Relaxed structures: NbMoCo4

The amount of Fe in NbMoCo4 was varied, by putting it in place of one Co atom in cells of 24 and 6 atoms. In each cell the atoms and the lattice relaxed.

Fe substituting for Co in NbMoCo4 (F-43m), 25% Fe, spin-polarized, relaxed in PBEsol (GPAW):
6
Lattice="0 3.3351 3.3351 3.2931 0.042 3.2931 3.3351 3.3351 0" pbc="T T T"
Co 2.482 2.524 2.482
Co 4.146 4.188 2.482
Nb 3.34 6.665 3.34
Fe 4.124 2.546 4.124
Co 2.482 4.188 4.146
Mo 4.988 5.017 4.988

Fe substituting for Co in NbMoCo4 (F-43m), 25% Fe, spin-polarized, relaxed in r2SCAN (VASP) (doubtful):
6
Lattice="0 3.4109 3.4109 3.3622 0.0487 3.3622 3.4109 3.4109 0" pbc="T T T"
Co 2.539 2.577 2.539
Co 4.245 4.283 2.539
Nb 3.36 0.051 3.36
Fe 4.219 2.602 4.219
Co 2.539 4.283 4.245
Mo 5.086 5.147 5.086
